Relaxed structures: InSb

Hydrostatic pressure was applied to InSb. The atoms and the lattice relaxed at each pressure.

InSb (F-43m), at 2 GPa, relaxed in PBEsol (VASP):
{"group": "F-43m", "cell": {"a": 6.431}, "sites": [["In", "4a", 0, 0, 0], ["Sb", "4c", 0.25, 0.25, 0.25]]}

InSb (F-43m), at 2 GPa, relaxed in PBE (GPAW):
{"group": "F-43m", "cell": {"a": 6.506}, "sites": [["In", "4a", 0, 0, 0], ["Sb", "4c", 0.25, 0.25, 0.25]]}

InSb (F-43m), at 2 GPa, relaxed in r2SCAN+D3(BJ) (GPAW):
{"group": "F-43m", "cell": {"a": 6.425}, "sites": [["In", "4a", 0, 0, 0], ["Sb", "4c", 0.25, 0.25, 0.25]]}

InSb (F-43m), at 4 GPa, relaxed in PBEsol (VASP):
{"group": "F-43m", "cell": {"a": 6.353}, "sites": [["In", "4a", 0, 0, 0], ["Sb", "4c", 0.25, 0.25, 0.25]]}

InSb (F-43m), at 4 GPa, relaxed in PBE (GPAW):
{"group": "F-43m", "cell": {"a": 6.423}, "sites": [["In", "4a", 0, 0, 0], ["Sb", "4c", 0.25, 0.25, 0.25]]}

InSb (F-43m), at 6 GPa, relaxed in PBEsol (VASP):
{"group": "F-43m", "cell": {"a": 6.289}, "sites": [["In", "4a", 0, 0, 0], ["Sb", "4c", 0.25, 0.25, 0.25]]}

InSb (F-43m), at 6 GPa, relaxed in PBE (GPAW):
{"group": "F-43m", "cell": {"a": 6.351}, "sites": [["In", "4a", 0, 0, 0], ["Sb", "4c", 0.25, 0.25, 0.25]]}

InSb (F-43m), at 8 GPa, relaxed in PBEsol (VASP):
{"group": "F-43m", "cell": {"a": 6.233}, "sites": [["In", "4a", 0, 0, 0], ["Sb", "4c", 0.25, 0.25, 0.25]]}
